Relaxed structures: FeCo5Au2N2

In FeCo5Au2N2, every Co atom was replaced by Mn or Ni. Each began in the structure of FeCo5Au2N2, and the atoms and the lattice relaxed within its symmetry.

FeCo5Au2N2 (I4/mmm), spin-polarized, relaxed in r2SCAN (VASP):
{"group": "I4/mmm", "cell": {"a": 5.417, "c": 7.703}, "sites": [["Au", "4c", 0, 0.5, 0], ["Co", "2a", 0, 0, 0], ["Co", "8f", 0.25, 0.25, 0.25], ["Fe", "2b", 0, 0, 0.5], ["N", "4e", 0, 0, 0.2506]]}

Mn5FeAu2N2 (I4/mmm), spin-polarized, relaxed in PBEsol (VASP):
{"group": "I4/mmm", "cell": {"a": 5.566, "c": 7.662}, "sites": [["Au", "4c", 0, 0.5, 0], ["Fe", "2b", 0, 0, 0.5], ["Mn", "2a", 0, 0, 0], ["Mn", "8f", 0.25, 0.25, 0.25], ["N", "4e", 0, 0, 0.2506]]}

FeNi5Au2N2 (I4/mmm), spin-polarized, relaxed in PBEsol (VASP):
{"group": "I4/mmm", "cell": {"a": 5.376, "c": 7.54}, "sites": [["Au", "4c", 0, 0.5, 0], ["Fe", "2b", 0, 0, 0.5], ["N", "4e", 0, 0, 0.2481], ["Ni", "2a", 0, 0, 0], ["Ni", "8f", 0.25, 0.25, 0.25]]}
